Relaxed structures: Al4TeSeS2

In Al4TeSeS2, one Al atom in 16 (site 3 of 4) was replaced by Zn, Ge or Sn. All runs used one cell of 32 atoms, in which the atoms and the lattice relaxed.

Zn substituting for Al (site 3 of 4) in Al4TeSeS2 (P3m1), 1 in 16, spin-polarized, relaxed in PBE+D3(BJ):
{"group": "P3m1", "cell": {"a": 7.36, "c": 16.345}, "sites": [["Al", "1a", 0, 0, 0.0893], ["Al", "1b", "1/3", "2/3", 0.4197], ["Al", "1b", "1/3", "2/3", 0.5769], ["Al", "3d", 0.0065, 0.5033, 0.0905], ["Al", "3d", 0.0126, 0.5063, 0.9338], ["Al", "3d", 0.3335, 0.1668, 0.4196], ["Al", "3d", 0.3338, 0.1669, 0.5765], ["S", "1a", 0, 0, 0.638], ["S", "1c", "2/3", "1/3", 0.1468], ["S", "3d", 0.1666, 0.3332, 0.1535], ["S", "3d", 0.5002, 0.0004, 0.6385], ["Se", "1a", 0, 0, 0.3469], ["Se", "3d", 0.5, 0.0001, 0.3466], ["Te", "1c", "2/3", "1/3", 0.8478], ["Te", "3d", 0.1641, 0.3282, 0.8387], ["Zn", "1a", 0, 0, 0.9416]]}

Ge substituting for Al (site 3 of 4) in Al4TeSeS2 (P3m1), 1 in 16, relaxed in PBE+D3(BJ):
{"group": "P3m1", "cell": {"a": 7.425, "c": 16.081}, "sites": [["Al", "1a", 0, 0, 0.0921], ["Al", "1b", "1/3", "2/3", 0.42], ["Al", "1b", "1/3", "2/3", 0.5788], ["Al", "3d", 0.3326, 0.1663, 0.5791], ["Al", "3d", 0.3327, 0.1663, 0.4198], ["Al", "3d", 0.5051, 0.0101, 0.0896], ["Al", "3d", 0.5081, 0.0162, 0.9324], ["Ge", "1a", 0, 0, 0.9352], ["S", "1a", 0, 0, 0.6413], ["S", "1c", "2/3", "1/3", 0.1572], ["S", "3d", 0.0004, 0.5002, 0.6408], ["S", "3d", 0.1669, 0.3339, 0.1474], ["Se", "1a", 0, 0, 0.346], ["Se", "3d", 0.0002, 0.5001, 0.3466], ["Te", "1c", "2/3", "1/3", 0.8319], ["Te", "3d", 0.1689, 0.3378, 0.8435]]}

Sn substituting for Al (site 3 of 4) in Al4TeSeS2 (P3m1), 1 in 16, relaxed in PBE+D3(BJ):
{"group": "P3m1", "cell": {"a": 7.446, "c": 16.131}, "sites": [["Al", "1a", 0, 0, 0.1091], ["Al", "1b", "1/3", "2/3", 0.4193], ["Al", "1b", "1/3", "2/3", 0.5779], ["Al", "3d", 0.0033, 0.5016, 0.9304], ["Al", "3d", 0.3333, 0.1667, 0.5781], ["Al", "3d", 0.3336, 0.1668, 0.4194], ["Al", "3d", 0.5008, 0.0016, 0.088], ["S", "1a", 0, 0, 0.6394], ["S", "1c", "2/3", "1/3", 0.1494], ["S", "3d", 0.0002, 0.5001, 0.6394], ["S", "3d", 0.1703, 0.3407, 0.153], ["Se", "1a", 0, 0, 0.3464], ["Se", "3d", 0.5001, 0.0003, 0.3465], ["Sn", "1a", 0, 0, 0.9433], ["Te", "1c", "2/3", "1/3", 0.8423], ["Te", "3d", 0.1695, 0.3389, 0.8361]]}
